Relaxed structures: LuYNi4Si4

Biaxial strain was applied to LuYNi4Si4 in the (001) plane. Positive strain is tensile. Indices refer to the conventional cell of the ordered crystal (C2/m). On the tetragonal axes of the simpler crystal in which Y and Lu aren't told apart, (001) is of the type {101}. The atoms and the rest of the lattice relaxed, so that the only stress is the imposed one.

LuYNi4Si4 (C2/m), -1.5% biaxial strain in the (001) plane, relaxed in PBEsol (VASP):
{"group": "C2/m", "cell": {"a": 10.025, "b": 3.847, "c": 7.87, "beta": 112.01}, "sites": [["Lu", "2c", 0, 0, 0.5], ["Ni", "4i", 0.2479, 0.5, 0.6206], ["Ni", "4i", 0.2485, 0.5, 0.1236], ["Si", "4i", 0.1258, 0.5, 0.3139], ["Si", "4i", 0.1273, 0.5, 0.8122], ["Y", "2a", 0, 0, 0]]}

LuYNi4Si4 (C2/m), -0.75% biaxial strain in the (001) plane, relaxed in PBEsol (VASP):
{"group": "C2/m", "cell": {"a": 10.101, "b": 3.876, "c": 7.839, "beta": 112.29}, "sites": [["Lu", "2c", 0, 0, 0.5], ["Ni", "4i", 0.2488, 0.5, 0.6221], ["Ni", "4i", 0.2495, 0.5, 0.1253], ["Si", "4i", 0.1258, 0.5, 0.314], ["Si", "4i", 0.1273, 0.5, 0.8125], ["Y", "2a", 0, 0, 0]]}

LuYNi4Si4 (C2/m), +0.75% biaxial strain in the (001) plane, relaxed in PBEsol (VASP):
{"group": "C2/m", "cell": {"a": 10.254, "b": 3.935, "c": 7.781, "beta": 112.79}, "sites": [["Lu", "2c", 0, 0, 0.5], ["Ni", "4i", 0.2486, 0, 0.8718], ["Ni", "4i", 0.2493, 0, 0.3752], ["Si", "4i", 0.1257, 0.5, 0.314], ["Si", "4i", 0.1273, 0.5, 0.8126], ["Y", "2a", 0, 0, 0]]}

LuYNi4Si4 (C2/m), +1.5% biaxial strain in the (001) plane, relaxed in PBEsol (VASP):
{"group": "C2/m", "cell": {"a": 10.33, "b": 3.964, "c": 7.751, "beta": 113.0}, "sites": [["Lu", "2c", 0, 0, 0.5], ["Ni", "4i", 0.2478, 0, 0.8706], ["Ni", "4i", 0.2484, 0, 0.3741], ["Si", "4i", 0.1256, 0.5, 0.3138], ["Si", "4i", 0.1274, 0.5, 0.8126], ["Y", "2a", 0, 0, 0]]}

LuYNi4Si4 (C2/m), +1.5% biaxial strain in the (001) plane, other dimensions held, relaxed in PBEsol (VASP):
{"group": "C2/m", "cell": {"a": 10.33, "b": 3.964, "c": 7.827, "beta": 112.85}, "sites": [["Lu", "2c", 0, 0, 0.5], ["Ni", "4i", 0.2485, 0, 0.8715], ["Ni", "4i", 0.2493, 0, 0.3751], ["Si", "4i", 0.1261, 0.5, 0.3141], ["Si", "4i", 0.1278, 0.5, 0.8129], ["Y", "2a", 0, 0, 0]]}
